Relaxed structures: TaTi3Si4

One point defect at a time was put into TaTi3Si4: Si-on-Ti antisite (site 2 of 3); N interstitial. The perfect cell has 32 atoms. Its lattice was held, and the atoms relaxed.

A neutral Si-on-Ti antisite (site 2 of 3) in TaTi3Si4 (Pmmm), 32-atom cell, relaxed in r2SCAN (VASP):
{"group": "Fmmm", "cell": {"a": 8.797, "b": 14.312, "c": 15.074}, "sites": [["Si", "4b", 0, 0, 0.5], ["Si", "16j", 0.25, 0.25, 0.1201], ["Si", "16m", 0, 0.1242, 0.1259], ["Si", "16m", 0, 0.128, 0.3754], ["Si", "16n", 0.2159, 0, 0.1262], ["Ta", "16k", 0.25, 0.1249, 0.25], ["Ti", "4a", 0, 0, 0], ["Ti", "8c", 0, 0.25, 0.25], ["Ti", "8h", 0, 0.2407, 0], ["Ti", "8i", 0, 0, 0.2528], ["Ti", "16o", 0.2314, 0.1198, 0.5]]}

A neutral Si-on-Ti antisite (site 2 of 3) in TaTi3Si4 (Pmmm), 32-atom cell, relaxed in PBE (VASP):
{"group": "Fmmm", "cell": {"a": 8.845, "b": 14.363, "c": 15.12}, "sites": [["Si", "4b", 0, 0, 0.5], ["Si", "16j", 0.25, 0.25, 0.1198], ["Si", "16m", 0, 0.1245, 0.1257], ["Si", "16m", 0, 0.1274, 0.3754], ["Si", "16n", 0.2179, 0, 0.1259], ["Ta", "16k", 0.25, 0.1251, 0.25], ["Ti", "4a", 0, 0, 0], ["Ti", "8c", 0, 0.25, 0.25], ["Ti", "8h", 0, 0.2408, 0], ["Ti", "8i", 0, 0, 0.2521], ["Ti", "16o", 0.2312, 0.1199, 0.5]]}

A neutral N interstitial in TaTi3Si4 (Pmmm), 32-atom cell, relaxed in r2SCAN (VASP):
{"group": "Fmm2", "cell": {"a": 14.312, "b": 15.074, "c": 8.797}, "sites": [["N", "4a", 0, 0, 0.1599], ["Si", "8c", 0, 0.1294, 0.123], ["Si", "8c", 0, 0.1296, 0.6533], ["Si", "16e", 0.125, 0.1266, 0.8916], ["Si", "16e", 0.1265, 0.1251, 0.4128], ["Si", "16e", 0.2444, 0.1293, 0.6498], ["Ta", "8d", 0.1223, 0, 0.6553], ["Ta", "8d", 0.1402, 0, 0.1584], ["Ti", "4a", 0, 0, 0.4081], ["Ti", "4a", 0, 0, 0.9036], ["Ti", "8b", 0.25, 0.25, 0.404], ["Ti", "8c", 0, 0.2463, 0.4002], ["Ti", "8d", 0.2489, 0, 0.9062], ["Ti", "16e", 0.1246, 0.2461, 0.1539]]}

A neutral N interstitial in TaTi3Si4 (Pmmm), 32-atom cell, relaxed in PBE (VASP):
{"group": "Fmm2", "cell": {"a": 14.363, "b": 15.12, "c": 8.845}, "sites": [["N", "4a", 0, 0, 0.1591], ["Si", "8c", 0, 0.1295, 0.653], ["Si", "8c", 0, 0.1308, 0.1282], ["Si", "16e", 0.1252, 0.1265, 0.8926], ["Si", "16e", 0.1263, 0.1252, 0.4102], ["Si", "16e", 0.2449, 0.1295, 0.6489], ["Ta", "8d", 0.1224, 0, 0.6548], ["Ta", "8d", 0.14, 0, 0.1582], ["Ti", "4a", 0, 0, 0.4068], ["Ti", "4a", 0, 0, 0.9049], ["Ti", "8b", 0.25, 0.25, 0.404], ["Ti", "8c", 0, 0.247, 0.4007], ["Ti", "8d", 0.2489, 0, 0.906], ["Ti", "16e", 0.1247, 0.2471, 0.1544]]}
